Monoclinic NbTa2W5 from first principles

NbTa2W5 was built from TiTa2W5 (Pm; itself made from W by substitution) by replacing Ti by Nb.

Structure relaxed by r2SCAN in a DFT program. Relaxed separately: the machine-learned potential MACE-MPA-0.

Computing times, on virtual CPUs of a shared AMD EPYC server
Method | k-points | One run
r2SCAN | 8×9×8 | 3.1 min on 1 CPU
r2SCAN+SOC | 8×9×8 | 2 min on 4 CPUs
HSE06 | 7×7×7 | 79 s on 8 CPUs
HSE03 | 7×7×7 | 80 s on 8 CPUs
MACE-MPA-0 | n/a | under 1 s on 1 CPU
PBEsol+DMFT (w2dynamics) | 8×6×6 | not given
One run is the wall time to compute the 8-atom cell from scratch, at fixed geometry with those k-points, plus any analysis of its bands, orbitals and charges, which differs between methods. DMFT's k-points and times are for primitive cells, which can have fewer atoms, and one run covers its bands and all the iterations of its loop.

The density of states is a broadened average over interpolated bands, and can be 20% or more from the value at the Fermi level itself.

data_NbTa2W5
_symmetry_space_group_name_H-M 'Pm'
_symmetry_Int_Tables_number 6
_cell_length_a 5.546
_cell_length_b 4.53
_cell_length_c 5.581
_cell_angle_alpha 90
_cell_angle_beta 109.42
_cell_angle_gamma 90
loop_
_atom_site_label
_atom_site_fract_x
_atom_site_fract_y
_atom_site_fract_z
Nb1 0.498 0 0.4971
Ta1 0.7507 0.5 0.2493
Ta2 0.7518 0.5 0.7521
W1 0.0023 0 0.0034
W2 0.0026 0 0.5032
W3 0.4978 0 0.9965
W4 0.2475 0.5 0.2475
W5 0.2494 0.5 0.7508

Method | Formation energy (eV/atom) | Volume per atom (Å³) | Bulk modulus (GPa) | Density of states at E_F (states/eV per atom)
r2SCAN | −0.069 | 16.53 | n/a | 0.49
MACE-MPA-0 | −0.073 | 16.79 | 310 | n/a

It has no band gap in r2SCAN, and the states at the Fermi level are mainly W d and Ta d. It has none in HSE06 or HSE03 either. Dynamical mean-field theory (PBEsol+DMFT in w2dynamics; U = 3 eV and J = 0.48 eV on Nb d) describes the paramagnet at 600 K. Such results depend on U and J. The paramagnet is a Fermi liquid. It has a mass enhancement of 1.0 and no large unscreened d moment.

At 0 K, MACE-MPA-0 finds no imaginary vibration in a supercell of 64 atoms.